Crystal record: Nb3CB2 (Amm2)

Nb3CB2 was derived from Ta3CN2 (Amm2; itself made from TaN by substitution) by replacing N by B, then replacing Ta by Nb.

How was it computed?
We optimised the atoms and lattice with plane-wave r2SCAN in VASP, keeping the symmetry. For comparison we relaxed it with PBEsol (Quantum ESPRESSO), the machine-learned potential PET-OMAD-S and optB88-vdW (VASP).

Computing times, on virtual CPUs of a shared Intel Xeon server
Method | k-points | One run
r2SCAN (VASP) | 5×7×7 | not given
PBEsol (Quantum ESPRESSO) | 5×7×7 | 99 s on 8 CPUs
optB88-vdW (VASP) | 5×7×7 | not given
PET-OMAD-S | n/a | under 1 s on 1 CPU
One run is the wall time to compute the 12-atom cell from scratch, at fixed geometry with those k-points, plus any analysis of its bands, orbitals and charges, which differs between methods.

The formation energy's elemental references include diamond-cubic C. The density of states is a broadened average over interpolated bands, and can be 20% or more from the value at the Fermi level itself.

Where are the atoms?
The crystal is orthorhombic (Amm2). Its primitive cell in POSCAR format:
Nb3CB2
1.0
6.5881 0 0
0 3.8611 2.8641
0 -3.8611 2.8641
C B Nb
2 4 6
Direct
0.5 0.4631 0.0821
0.5 0.0821 0.4631
0 0.4814 0.0775
0 0.3793 0.3793
0 0.0775 0.4814
0.5 0.3757 0.3757
0 0.9556 0.9556
0.2542 0.3751 0.7362
0.2542 0.7362 0.3751
0.5 0.9629 0.9629
0.7458 0.3751 0.7362
0.7458 0.7362 0.3751

What does the calculation predict?
Property | Method and value
Formation energy (eV/atom) | r2SCAN gives −0.410, PBEsol gives −0.372, PET-OMAD-S gives −0.389, optB88-vdW gives −0.337
Volume per atom (Å³) | r2SCAN gives 12.14, PBEsol gives 11.87, PET-OMAD-S gives 11.91, optB88-vdW gives 12.34
Bulk modulus (GPa) | PET-OMAD-S gives 225
Density of states within 0.4 eV of E_F (states/eV per atom) | r2SCAN gives 0.37, PBEsol gives 0.40, optB88-vdW gives 0.43

It has no band gap in r2SCAN, and the states at the Fermi level are mainly Nb d.

What is known of its stability?
At 0 K, PET-OMAD-S finds no imaginary vibration in a supercell of 48 atoms.